Relaxed structures: RhPtAl2

Films of RhPtAl2 with (110) faces were cut to different thicknesses. Each has the bulk's composition, and bare surfaces. The in-plane lattice was held at the bulk's, and all atoms relaxed.

The (110) surface of RhPtAl2 (P4/mmm), 4.4 Å film, relaxed in PBE (VASP):
8
Lattice="5.8037 0 0 0 4.415 0 0 0 15.2064" pbc="T T F"
Pt 0 0 6.525
Al 1.483 2.207 6.522
Al 4.321 2.207 6.522
Rh 2.902 0 6.579
Rh 2.902 2.207 8.628
Al 1.483 0 8.684
Al 4.321 0 8.684
Pt 0 2.207 8.681

The (110) surface of RhPtAl2 (P4/mmm), 4.4 Å film, relaxed in LDA (SIESTA):
8
Lattice="5.7203 0 0 0 4.3472 0 0 0 15.2064" pbc="T T F"
Al 1.466 2.174 6.489
Al 4.255 2.174 6.489
Pt 0 0 6.579
Rh 2.86 0 6.614
Pt 0 2.174 8.627
Rh 2.86 2.174 8.593
Al 1.466 0 8.717
Al 4.255 0 8.717

The (110) surface of RhPtAl2 (P4/mmm), 6.6 Å film, relaxed in PBE (VASP):
12
Lattice="5.8037 0 0 0 4.415 0 0 0 17.4127" pbc="T T F"
Al 1.483 2.207 6.454
Al 4.321 2.207 6.454
Pt 0 0 6.625
Rh 2.902 0 6.639
Al 1.502 0 8.706
Al 4.301 0 8.706
Pt 0 2.207 8.706
Rh 2.902 2.207 8.706
Pt 0 0 10.787
Rh 2.902 0 10.773
Al 1.483 2.207 10.958
Al 4.321 2.207 10.958

The (110) surface of RhPtAl2 (P4/mmm), 6.6 Å film, relaxed in LDA (SIESTA):
12
Lattice="5.7203 0 0 0 4.3472 0 0 0 17.4127" pbc="T T F"
Al 1.463 2.174 6.466
Al 4.257 2.174 6.466
Pt 0 0 6.668
Rh 2.86 0 6.675
Al 1.483 0 8.706
Al 4.238 0 8.706
Pt 0 2.174 8.706
Rh 2.86 2.174 8.706
Pt 0 0 10.745
Rh 2.86 0 10.738
Al 1.463 2.174 10.947
Al 4.257 2.174 10.947

The (110) surface of RhPtAl2 (P4/mmm), 8.8 Å film, relaxed in PBE (VASP):
16
Lattice="5.8037 0 0 0 4.415 0 0 0 19.6191" pbc="T T F"
Al 1.479 2.207 6.463
Al 4.325 2.207 6.463
Pt 0 0 6.607
Rh 2.902 0 6.645
Al 1.493 0 8.672
Al 4.31 0 8.672
Pt 0 2.207 8.797
Rh 2.902 2.207 8.777
Pt 0 0 10.822
Rh 2.902 0 10.842
Al 1.493 2.207 10.947
Al 4.31 2.207 10.947
Pt 0 2.207 13.012
Rh 2.902 2.207 12.974
Al 1.479 0 13.157
Al 4.325 0 13.157

The (110) surface of RhPtAl2 (P4/mmm), 8.8 Å film, relaxed in LDA (SIESTA):
16
Lattice="5.7203 0 0 0 4.3472 0 0 0 19.6191" pbc="T T F"
Al 1.459 2.174 6.486
Al 4.261 2.174 6.486
Pt 0 0 6.68
Rh 2.86 0 6.708
Al 1.475 0 8.705
Al 4.246 0 8.705
Pt 0 2.174 8.801
Rh 2.86 2.174 8.785
Pt 0 0 10.818
Rh 2.86 0 10.834
Al 1.475 2.174 10.914
Al 4.246 2.174 10.914
Pt 0 2.174 12.939
Rh 2.86 2.174 12.911
Al 1.459 0 13.133
Al 4.261 0 13.133

The (110) surface of RhPtAl2 (P4/mmm), 11.0 Å film, relaxed in PBE (VASP):
20
Lattice="5.8037 0 0 0 4.415 0 0 0 21.8254" pbc="T T F"
Al 1.478 2.207 6.451
Al 4.325 2.207 6.451
Pt 0 0 6.595
Rh 2.902 0 6.658
Al 1.487 0 8.686
Al 4.316 0 8.686
Pt 0 2.207 8.784
Rh 2.902 2.207 8.784
Pt 0 0 10.913
Rh 2.902 0 10.913
Al 1.49 2.207 10.913
Al 4.313 2.207 10.913
Pt 0 2.207 13.041
Rh 2.902 2.207 13.042
Al 1.487 0 13.139
Al 4.316 0 13.139
Pt 0 0 15.23
Rh 2.902 0 15.167
Al 1.478 2.207 15.374
Al 4.325 2.207 15.374

The (110) surface of RhPtAl2 (P4/mmm), 11.0 Å film, relaxed in LDA (SIESTA):
20
Lattice="5.7203 0 0 0 4.3472 0 0 0 21.8254" pbc="T T F"
Al 1.461 2.174 6.495
Al 4.259 2.174 6.495
Pt 0 0 6.685
Rh 2.86 0 6.737
Al 1.469 0 8.731
Al 4.251 0 8.731
Pt 0 2.174 8.807
Rh 2.86 2.174 8.818
Pt 0 0 10.913
Rh 2.86 0 10.913
Al 1.468 2.174 10.913
Al 4.252 2.174 10.913
Pt 0 2.174 13.019
Rh 2.86 2.174 13.008
Al 1.469 0 13.094
Al 4.251 0 13.094
Pt 0 0 15.14
Rh 2.86 0 15.088
Al 1.461 2.174 15.33
Al 4.259 2.174 15.33
